Computed properties of Sc3Co6CdIn2 (C2/m)

Sc3Co6CdIn2 was built from ScCo2In (P4/mmm) by replacing 33.3% of the In by Cd in an ordered pattern.

How was it computed?
Structure relaxed by r2SCAN in our DFT code. Relaxed separately: the hybrid HSE06 (our DFT code) and PBEsol (our DFT code).

Computing times, on virtual CPUs of a shared AMD EPYC server
Method | k-points | One run
r2SCAN (our DFT code) | 6×6×5 | 1.9 min on 1 CPU
PBEsol (our DFT code) | 6×6×5 | 66 s on 1 CPU
OFR2 (VASP) | 6×6×5 | not given
r2SCAN+rVV10 (our DFT code) | 6×6×5 | 77 s on 1 CPU
HSE06 (our DFT code) | 6×6×5 | 83 s on 8 CPUs
PBEsol+DMFT (w2dynamics) | 8×8×6 | not given
One run is the wall time to compute the 12-atom cell from scratch, at fixed geometry with those k-points, plus any analysis of its bands, orbitals and charges, which differs between methods. DMFT's k-points and times are for primitive cells, which can have fewer atoms, and one run covers its bands and all the iterations of its loop.

The properties listed below are for a state with no moment on Co. HSE06 tends to make a metal's bands too wide and its moments too large, so a GGA is often nearer to measurement. The density of states is a broadened average over interpolated bands, and can be 20% or more from the value at the Fermi level itself.

Where are the atoms?
data_Sc3Co6CdIn2
_symmetry_space_group_name_H-M 'C2/m'
_symmetry_Int_Tables_number 12
_cell_length_a 8.813
_cell_length_b 6.013
_cell_length_c 6.818
_cell_angle_alpha 90
_cell_angle_beta 104.86
_cell_angle_gamma 90
loop_
_atom_site_label
_atom_site_fract_x
_atom_site_fract_y
_atom_site_fract_z
Sc1 0.1651 0 0.1689
Sc2 0 0.5 0.5
Co1 0.4155 0.2479 0.1641
Co2 0.25 0.25 0.5
Cd1 0 0 0.5
In1 0.6688 0 0.1689

What does the calculation predict?
Formation energy (eV/atom): r2SCAN gives −0.037, HSE06 gives 0.090, PBEsol gives −0.169
Volume per atom (Å³): r2SCAN gives 14.55, HSE06 gives 14.54, PBEsol gives 14.25
Bulk modulus (GPa): PBEsol gives 145
Density of states within 0.4 eV of E_F (states/eV per atom): r2SCAN gives 0.65, HSE06 gives 0.30, PBEsol gives 0.93
Shear modulus (GPa): PBEsol gives 64

It has no band gap in r2SCAN, and the states at the Fermi level are mainly Co d. It has none in HSE06 either. Dynamical mean-field theory (PBEsol+DMFT in w2dynamics; U = 7.3 eV and J = 0.88 eV on Co d) describes the paramagnet at 600 K. Such results depend on U and J. The paramagnet is a Fermi liquid. It has a mass enhancement of 1.5 and no large unscreened d moment.

What is known of its stability?
At 0 K, r2SCAN finds no imaginary vibration at the zone centre. Its r2SCAN energy of mixing from ScCo2In and ScCo2Cd in the P4/mmm structure is +18 meV/atom.